Cu2CdHfSe2Te2 (Fmm2)

Cu2CdHfSe2Te2 was derived from Cu2CdSnSe2Te2 (Fmm2) by replacing Sn by Ti, then replacing Ti by Hf.

The geometry is from r2SCAN (VASP, 500 eV cutoff) under symmetry constraints. Single-point runs followed with the hybrid HSE06 (VASP). Values from PBEsol (GPAW) follow a separate relaxation.

Computing times, on virtual CPUs of a shared Intel Xeon server
Method | k-points | One run
r2SCAN (VASP) | 7×7×7 | not given
r2SCAN (GPAW) | 7×7×7 | 8.4 min on 8 CPUs
PBEsol (GPAW) | 7×7×7 | 3.4 min on 4 CPUs
mTASK (VASP) | 7×7×7 | not given
HSE06 (VASP) | 4×4×4 | not given
One run is the wall time to compute the 8-atom cell from scratch, at fixed geometry with those k-points, plus any analysis of its bands, orbitals and charges, which differs between methods.

Spin-orbit coupling is left out of the properties listed below, though the crystal holds Te.

The crystal is orthorhombic (Fmm2). Its primitive cell in POSCAR format:
Cu2CdHfSe2Te2
1.0
4.287 0 -5.9292
0 4.2606 -5.9292
4.287 4.2606 0
Cu Se Cd Hf Te
2 2 1 1 2
Direct
0.5018 0.5018 0.9982
0.0018 0.0018 0.4982
0.3594 0.8476 0.1524
0.8476 0.3594 0.6406
0.235 0.235 0.765
0.7235 0.7235 0.2765
0.6404 0.1161 0.3596
0.1161 0.6404 0.8839

Hf has 2 Se at 2.53 and 2 Te at 2.73 Å; Cd has 2 Se at 2.69 and 2 Te at 2.81 Å; Cu has 2 Se at 2.45 and 2 Te at 2.60 Å.

Band gap (eV): r2SCAN gives 0.94, HSE06 gives 1.57, PBEsol gives 0.69
Formation energy (eV/atom): r2SCAN gives −0.567, PBEsol gives −0.395
Volume per atom (Å³): r2SCAN gives 27.07, PBEsol gives 26.25
Harmonic-mean electron mass (m_e): r2SCAN gives 0.604, PBEsol gives 0.594

In r2SCAN the gap is indirect; the valence edge is mainly Cu d and Te p; the conduction edge is mainly Hf d.

At 0 K, the machine-learned potential PET-MAD-S 1.6 finds no imaginary vibration in a supercell of 64 atoms.